Relaxed structures: Ti3Fe2Ga

Films of Ti3Fe2Ga with (110) faces were cut to different thicknesses. Each has the bulk's composition, and bare surfaces. Indices refer to the conventional cell of the ordered crystal (P4/mmm). The in-plane lattice was held at the bulk's, and all atoms relaxed.

Ti3Fe2Ga (P4/mmm), relaxed in PBEsol (VASP):
{"group": "P4/mmm", "cell": {"a": 2.91, "c": 9.437}, "sites": [["Fe", "2h", 0.5, 0.5, 0.1549], ["Ga", "1d", 0.5, 0.5, 0.5], ["Ti", "1a", 0, 0, 0], ["Ti", "2g", 0, 0, 0.3087]]}

The (110) surface of Ti3Fe2Ga (P4/mmm), 4.1 Å film, relaxed in r2SCAN (VASP):
12
Lattice="9.4918 0 0 0 4.1525 0 0 0 15.058" pbc="T T F"
Ga 4.746 0 6.534
Ti 0 2.076 6.479
Ti 2.837 2.076 6.463
Ti 6.655 2.076 6.463
Fe 1.504 0 6.681
Fe 7.988 0 6.681
Fe 1.504 2.076 8.377
Fe 7.988 2.076 8.377
Ga 4.746 2.076 8.524
Ti 0 0 8.579
Ti 2.837 0 8.595
Ti 6.655 0 8.595

The (110) surface of Ti3Fe2Ga (P4/mmm), 4.1 Å film, relaxed in PBEsol (VASP):
12
Lattice="9.4372 0 0 0 4.116 0 0 0 15.058" pbc="T T F"
Ga 4.719 0 6.544
Ti 0 2.058 6.483
Ti 2.816 2.058 6.473
Ti 6.621 2.058 6.473
Fe 1.489 0 6.693
Fe 7.948 0 6.693
Fe 1.489 2.058 8.365
Fe 7.948 2.058 8.365
Ga 4.719 2.058 8.514
Ti 0 0 8.575
Ti 2.816 0 8.585
Ti 6.621 0 8.585

The (110) surface of Ti3Fe2Ga (P4/mmm), 6.2 Å film, relaxed in r2SCAN (VASP):
18
Lattice="9.4918 0 0 0 4.1525 0 0 0 17.116" pbc="T T F"
Ga 4.746 0 6.347
Ti 0 2.076 6.407
Ti 2.861 2.076 6.398
Ti 6.631 2.076 6.398
Fe 1.523 0 6.651
Fe 7.969 0 6.651
Ti 0 0 8.558
Ti 2.93 0 8.558
Ti 6.561 0 8.558
Fe 1.512 2.076 8.558
Ga 4.746 2.076 8.558
Fe 7.98 2.076 8.558
Fe 1.523 0 10.465
Fe 7.969 0 10.465
Ti 0 2.076 10.709
Ti 2.861 2.076 10.718
Ti 6.631 2.076 10.718
Ga 4.746 0 10.769

The (110) surface of Ti3Fe2Ga (P4/mmm), 6.2 Å film, relaxed in PBEsol (VASP):
18
Lattice="9.4372 0 0 0 4.116 0 0 0 17.116" pbc="T T F"
Ga 4.719 0 6.353
Ti 0 2.058 6.442
Ti 2.841 2.058 6.429
Ti 6.597 2.058 6.429
Fe 1.509 0 6.669
Fe 7.928 0 6.669
Ti 0 0 8.558
Ti 2.922 0 8.558
Ti 6.516 0 8.558
Fe 1.501 2.058 8.558
Ga 4.719 2.058 8.558
Fe 7.936 2.058 8.558
Fe 1.509 0 10.447
Fe 7.928 0 10.447
Ti 0 2.058 10.674
Ti 2.841 2.058 10.687
Ti 6.597 2.058 10.687
Ga 4.719 0 10.763

The (110) surface of Ti3Fe2Ga (P4/mmm), 8.2 Å film, relaxed in r2SCAN (VASP):
24
Lattice="9.4918 0 0 0 4.1525 0 0 0 19.174" pbc="T T F"
Ga 4.746 0 6.298
Ti 0 2.076 6.401
Ti 2.844 2.076 6.37
Ti 6.648 2.076 6.37
Fe 1.521 0 6.664
Fe 7.971 0 6.664
Ti 0 0 8.532
Ti 2.953 0 8.495
Ti 6.539 0 8.495
Fe 1.518 2.076 8.536
Ga 4.746 2.076 8.462
Fe 7.974 2.076 8.536
Fe 1.518 0 10.638
Fe 7.974 0 10.638
Ti 0 2.076 10.642
Ga 4.746 0 10.712
Ti 2.953 2.076 10.679
Ti 6.539 2.076 10.679
Fe 1.521 2.076 12.51
Fe 7.971 2.076 12.51
Ti 0 0 12.773
Ti 2.844 0 12.804
Ti 6.648 0 12.804
Ga 4.746 2.076 12.876

The (110) surface of Ti3Fe2Ga (P4/mmm), 8.2 Å film, relaxed in PBEsol (VASP):
24
Lattice="9.4372 0 0 0 4.116 0 0 0 19.174" pbc="T T F"
Ga 4.719 0 6.319
Ti 0 2.058 6.444
Ti 2.824 2.058 6.413
Ti 6.613 2.058 6.413
Fe 1.505 0 6.686
Fe 7.932 0 6.686
Ti 0 0 8.549
Ti 2.933 0 8.505
Ti 6.504 0 8.505
Fe 1.502 2.058 8.544
Ga 4.719 2.058 8.474
Fe 7.935 2.058 8.544
Fe 1.502 0 10.63
Fe 7.935 0 10.63
Ti 0 2.058 10.625
Ga 4.719 0 10.7
Ti 2.933 2.058 10.669
Ti 6.504 2.058 10.669
Fe 1.505 2.058 12.488
Fe 7.932 2.058 12.488
Ti 0 0 12.73
Ti 2.824 0 12.761
Ti 6.613 0 12.761
Ga 4.719 2.058 12.855
